Cubic Pt2CuAs from first principles

Pt2CuAs was built from Pd2CuAs (Fm-3m) by replacing Pd by Pt.

We optimised the atoms and lattice with plane-wave r2SCAN in our DFT code, keeping the symmetry. For comparison we relaxed it with the hybrid HSE06 (our DFT code).

Computing times, on virtual CPUs of a shared AMD EPYC server
Method | k-points | One run
r2SCAN (our DFT code) | 10×10×10 | 25 s on 1 CPU
r2SCAN (VASP) | 10×10×10 | not given
r2SCAN-L (VASP) | 10×10×10 | not given
SCAN (VASP) | 10×10×10 | not given
HISS+SOC (our DFT code) | 8×8×8 | 2 min on 12 CPUs
HSE06 (our DFT code) | 8×8×8 | 37 s on 4 CPUs
One run is the wall time to compute the 4-atom cell from scratch, at fixed geometry with those k-points, plus any analysis of its bands, orbitals and charges, which differs between methods.

The plasma energy is the unscreened one, from the bands' slopes on the Fermi surface, which was sampled on a fine grid of its own, and not on the k-mesh. It is not the plasmon's energy, which is shifted by transitions between bands. Among metals that have been measured, Drude fits to optical data mostly come within 10% of such values for simple and noble metals. They are up to about 40% lower for transition metals and their compounds, and lower still for strongly correlated ones. Spin-orbit coupling can matter with Pt: in tests on metals with 5d elements, it lowered the plasma energy by 5% typically and 17% at most. The product ρλ of resistivity and mean free path follows from the Fermi surface alone, which was sampled on a fine grid of its own, and not on the k-mesh. It assumes one mean free path λ for all electrons, and gives neither ρ nor λ by itself. The smaller it is, the less resistivity a thin film's or wire's surfaces add. As a guide to real films it is rough: among metals that have been measured, fits to resistivity against thickness match it for some, and are larger for most, at times tenfold. Spin-orbit coupling can matter with Pt: in tests on W and Pt, it raised ρλ by 10 to 25%. HSE06 tends to make a metal's bands too wide and its moments too large, so a GGA is often nearer to measurement.

Property | Method and value
Formation energy (eV/atom) | r2SCAN gives −0.034, HSE06 gives −0.167
Volume per atom (Å³) | r2SCAN gives 14.71, HSE06 gives 14.65
Drude plasma energy (mean over directions), in eV | r2SCAN gives 6.48
Resistivity times mean free path, ρλ (mean over directions), in 10⁻¹⁶ Ω m² | r2SCAN gives 7.96

It has no band gap in r2SCAN. It has none in HISS+SOC or HSE06 either.

At 0 K, PBEsol in our DFT code finds an imaginary vibration in a supercell of 256 atoms, which may only come from too few k-points.

The crystal is cubic (Fm-3m). Its primitive cell in POSCAR format:
Pt2CuAs
1.0
0 3.087 3.087
3.087 0 3.087
3.087 3.087 0
Cu As Pt
1 1 2
Direct
0 0 0
0.5 0.5 0.5
0.25 0.25 0.25
0.75 0.75 0.75